Relaxed structures: Cd2Zn2S3Se

A uniaxial stress strained Cd2Zn2S3Se along [010]. Positive strain is tensile. Indices refer to the conventional cell of the ordered crystal (Cmm2). On the tetragonal axes of the simpler crystal in which S and Se aren't told apart, [010] is of the type <100>. The atoms and the rest of the lattice relaxed, so that the only stress is the imposed one.

Cd2Zn2S3Se (Cmm2), relaxed in PBEsol (our DFT code):
{"group": "Cmm2", "cell": {"a": 7.923, "b": 7.978, "c": 5.718}, "sites": [["Cd", "4d", 0.2446, 0.5, 0.0069], ["S", "2b", 0, 0.5, 0.7242], ["S", "4c", 0.25, 0.25, 0.2743], ["Se", "2a", 0, 0, 0.7245], ["Zn", "4e", 0, 0.2575, 0.4944]]}

Cd2Zn2S3Se (Cmm2), relaxed in WC (GPAW):
{"group": "Cmm2", "cell": {"a": 7.922, "b": 7.976, "c": 5.717}, "sites": [["Cd", "4d", 0.2446, 0.5, 0.0069], ["S", "2b", 0, 0.5, 0.7243], ["S", "4c", 0.25, 0.25, 0.2742], ["Se", "2a", 0, 0, 0.7246], ["Zn", "4e", 0, 0.2574, 0.4944]]}

Cd2Zn2S3Se (Cmm2), relaxed in BEEF-vdW (VASP):
{"group": "Cmm2", "cell": {"a": 8.117, "b": 8.171, "c": 5.859}, "sites": [["Cd", "4d", 0.2456, 0.5, 0.0068], ["S", "2b", 0, 0.5, 0.7243], ["S", "4c", 0.25, 0.25, 0.2747], ["Se", "2a", 0, 0, 0.7238], ["Zn", "4e", 0, 0.258, 0.4945]]}

Cd2Zn2S3Se (Cmm2), relaxed in LDA (CP2K):
{"group": "Cmm2", "cell": {"a": 7.861, "b": 7.92, "c": 5.69}, "sites": [["Cd", "4d", 0.2452, 0.5, 0.0064], ["S", "2b", 0, 0.5, 0.7224], ["S", "4c", 0.25, 0.25, 0.2761], ["Se", "2a", 0, 0, 0.7237], ["Zn", "4e", 0, 0.2574, 0.4945]]}

Cd2Zn2S3Se (Cmm2), +1.2% uniaxial strain along [010], relaxed in r2SCAN (our DFT code):
{"group": "Cmm2", "cell": {"a": 7.982, "b": 8.13, "c": 5.722}, "sites": [["Cd", "4d", 0.2449, 0.5, 0.0081], ["S", "2b", 0, 0.5, 0.7224], ["S", "4c", 0.25, 0.25, 0.2738], ["Se", "2a", 0, 0, 0.7228], ["Zn", "4e", 0, 0.2573, 0.4955]]}

Cd2Zn2S3Se (Cmm2), +1.2% uniaxial strain along [010], relaxed in PBEsol (our DFT code):
{"group": "Cmm2", "cell": {"a": 7.925, "b": 8.074, "c": 5.672}, "sites": [["Cd", "4d", 0.245, 0.5, 0.0083], ["S", "2b", 0, 0.5, 0.7234], ["S", "4c", 0.25, 0.25, 0.2733], ["Se", "2a", 0, 0, 0.7227], ["Zn", "4e", 0, 0.2577, 0.4954]]}

Cd2Zn2S3Se (Cmm2), +1.2% uniaxial strain along [010], relaxed in WC (GPAW):
{"group": "Cmm2", "cell": {"a": 7.924, "b": 8.072, "c": 5.67}, "sites": [["Cd", "4d", 0.245, 0.5, 0.0083], ["S", "2b", 0, 0.5, 0.7235], ["S", "4c", 0.25, 0.25, 0.2732], ["Se", "2a", 0, 0, 0.7228], ["Zn", "4e", 0, 0.2577, 0.4954]]}

Cd2Zn2S3Se (Cmm2), +1.2% uniaxial strain along [010], relaxed in BEEF-vdW (VASP):
{"group": "Cmm2", "cell": {"a": 8.119, "b": 8.269, "c": 5.813}, "sites": [["Cd", "4d", 0.2459, 0.5, 0.008], ["S", "2b", 0, 0.5, 0.7235], ["S", "4c", 0.25, 0.25, 0.2738], ["Se", "2a", 0, 0, 0.7221], ["Zn", "4e", 0, 0.2582, 0.4954]]}

Cd2Zn2S3Se (Cmm2), +1.2% uniaxial strain along [010], relaxed in LDA (CP2K):
{"group": "Cmm2", "cell": {"a": 7.862, "b": 8.015, "c": 5.645}, "sites": [["Cd", "4d", 0.2456, 0.5, 0.0077], ["S", "2b", 0, 0.5, 0.7216], ["S", "4c", 0.25, 0.25, 0.2751], ["Se", "2a", 0, 0, 0.7218], ["Zn", "4e", 0, 0.2576, 0.4955]]}

Cd2Zn2S3Se (Cmm2), +2.4% uniaxial strain along [010], relaxed in r2SCAN (our DFT code):
{"group": "Cmm2", "cell": {"a": 7.985, "b": 8.226, "c": 5.674}, "sites": [["Cd", "4d", 0.2452, 0.5, 0.0095], ["S", "2b", 0, 0.5, 0.7216], ["S", "4c", 0.25, 0.25, 0.2729], ["Se", "2a", 0, 0, 0.7211], ["Zn", "4e", 0, 0.2575, 0.4963]]}

Cd2Zn2S3Se (Cmm2), +2.4% uniaxial strain along [010], relaxed in PBEsol (our DFT code):
{"group": "Cmm2", "cell": {"a": 7.928, "b": 8.17, "c": 5.624}, "sites": [["Cd", "4d", 0.2454, 0.5, 0.0097], ["S", "2b", 0, 0.5, 0.7227], ["S", "4c", 0.25, 0.25, 0.2723], ["Se", "2a", 0, 0, 0.7209], ["Zn", "4e", 0, 0.2579, 0.4962]]}

Cd2Zn2S3Se (Cmm2), +2.4% uniaxial strain along [010], relaxed in WC (GPAW):
{"group": "Cmm2", "cell": {"a": 7.927, "b": 8.168, "c": 5.621}, "sites": [["Cd", "4d", 0.2454, 0.5, 0.0097], ["S", "2b", 0, 0.5, 0.7227], ["S", "4c", 0.25, 0.25, 0.2722], ["Se", "2a", 0, 0, 0.721], ["Zn", "4e", 0, 0.2579, 0.4962]]}

Cd2Zn2S3Se (Cmm2), +2.4% uniaxial strain along [010], relaxed in BEEF-vdW (VASP):
{"group": "Cmm2", "cell": {"a": 8.123, "b": 8.367, "c": 5.767}, "sites": [["Cd", "4d", 0.2462, 0.5, 0.0093], ["S", "2b", 0, 0.5, 0.7228], ["S", "4c", 0.25, 0.25, 0.273], ["Se", "2a", 0, 0, 0.7205], ["Zn", "4e", 0, 0.2584, 0.4961]]}

Cd2Zn2S3Se (Cmm2), +2.4% uniaxial strain along [010], relaxed in LDA (CP2K):
{"group": "Cmm2", "cell": {"a": 7.863, "b": 8.11, "c": 5.599}, "sites": [["Cd", "4d", 0.2461, 0.5, 0.0091], ["S", "2b", 0, 0.5, 0.721], ["S", "4c", 0.25, 0.25, 0.2741], ["Se", "2a", 0, 0, 0.7197], ["Zn", "4e", 0, 0.258, 0.4964]]}

Cd2Zn2S3Se (Cmm2), +3.6% uniaxial strain along [010], relaxed in r2SCAN (our DFT code):
{"group": "Cmm2", "cell": {"a": 7.99, "b": 8.323, "c": 5.624}, "sites": [["Cd", "4d", 0.2456, 0.5, 0.0108], ["S", "2b", 0, 0.5, 0.7208], ["S", "4c", 0.25, 0.25, 0.272], ["Se", "2a", 0, 0, 0.7194], ["Zn", "4e", 0, 0.2577, 0.497]]}

Cd2Zn2S3Se (Cmm2), +3.6% uniaxial strain along [010], relaxed in PBEsol (our DFT code):
{"group": "Cmm2", "cell": {"a": 7.932, "b": 8.265, "c": 5.575}, "sites": [["Cd", "4d", 0.2458, 0.5, 0.0111], ["S", "2b", 0, 0.5, 0.7219], ["S", "4c", 0.25, 0.25, 0.2714], ["Se", "2a", 0, 0, 0.719], ["Zn", "4e", 0, 0.2581, 0.497]]}

Cd2Zn2S3Se (Cmm2), +3.6% uniaxial strain along [010], relaxed in WC (GPAW):
{"group": "Cmm2", "cell": {"a": 7.93, "b": 8.263, "c": 5.572}, "sites": [["Cd", "4d", 0.2457, 0.5, 0.0112], ["S", "2b", 0, 0.5, 0.722], ["S", "4c", 0.25, 0.25, 0.2712], ["Se", "2a", 0, 0, 0.7191], ["Zn", "4e", 0, 0.2581, 0.4971]]}

Cd2Zn2S3Se (Cmm2), +3.6% uniaxial strain along [010], relaxed in BEEF-vdW (VASP):
{"group": "Cmm2", "cell": {"a": 8.126, "b": 8.465, "c": 5.719}, "sites": [["Cd", "4d", 0.2464, 0.5, 0.0106], ["S", "2b", 0, 0.5, 0.7221], ["S", "4c", 0.25, 0.25, 0.2722], ["Se", "2a", 0, 0, 0.719], ["Zn", "4e", 0, 0.2585, 0.4967]]}

Cd2Zn2S3Se (Cmm2), +3.6% uniaxial strain along [010], relaxed in LDA (CP2K):
{"group": "Cmm2", "cell": {"a": 7.866, "b": 8.205, "c": 5.55}, "sites": [["Cd", "4d", 0.2466, 0.5, 0.0105], ["S", "2b", 0, 0.5, 0.7204], ["S", "4c", 0.25, 0.25, 0.2732], ["Se", "2a", 0, 0, 0.7177], ["Zn", "4e", 0, 0.2584, 0.4973]]}

Cd2Zn2S3Se (Cmm2), +3.6% uniaxial strain along [010], other dimensions held, relaxed in r2SCAN (our DFT code):
{"group": "Cmm2", "cell": {"a": 7.979, "b": 8.323, "c": 5.769}, "sites": [["Cd", "4d", 0.2457, 0.5, 0.0103], ["S", "2b", 0, 0.5, 0.7215], ["S", "4c", 0.25, 0.25, 0.2717], ["Se", "2a", 0, 0, 0.7204], ["Zn", "4e", 0, 0.2578, 0.497]]}

Cd2Zn2S3Se (Cmm2), +3.6% uniaxial strain along [010], other dimensions held, relaxed in PBEsol (our DFT code):
{"group": "Cmm2", "cell": {"a": 7.923, "b": 8.265, "c": 5.718}, "sites": [["Cd", "4d", 0.2458, 0.5, 0.0106], ["S", "2b", 0, 0.5, 0.7224], ["S", "4c", 0.25, 0.25, 0.271], ["Se", "2a", 0, 0, 0.7203], ["Zn", "4e", 0, 0.2581, 0.497]]}

Cd2Zn2S3Se (Cmm2), +3.6% uniaxial strain along [010], other dimensions held, relaxed in WC (GPAW):
{"group": "Cmm2", "cell": {"a": 7.922, "b": 8.263, "c": 5.717}, "sites": [["Cd", "4d", 0.2458, 0.5, 0.0106], ["S", "2b", 0, 0.5, 0.7225], ["S", "4c", 0.25, 0.25, 0.2709], ["Se", "2a", 0, 0, 0.7204], ["Zn", "4e", 0, 0.2581, 0.497]]}

Cd2Zn2S3Se (Cmm2), +3.6% uniaxial strain along [010], other dimensions held, relaxed in BEEF-vdW (VASP):
{"group": "Cmm2", "cell": {"a": 8.116, "b": 8.465, "c": 5.859}, "sites": [["Cd", "4d", 0.2464, 0.5, 0.01], ["S", "2b", 0, 0.5, 0.7224], ["S", "4c", 0.25, 0.25, 0.2718], ["Se", "2a", 0, 0, 0.7202], ["Zn", "4e", 0, 0.2586, 0.4968]]}

Cd2Zn2S3Se (Cmm2), +3.6% uniaxial strain along [010], other dimensions held, relaxed in LDA (CP2K):
{"group": "Cmm2", "cell": {"a": 7.861, "b": 8.205, "c": 5.69}, "sites": [["Cd", "4d", 0.2466, 0.5, 0.0099], ["S", "2b", 0, 0.5, 0.7207], ["S", "4c", 0.25, 0.25, 0.273], ["Se", "2a", 0, 0, 0.7189], ["Zn", "4e", 0, 0.2584, 0.4973]]}
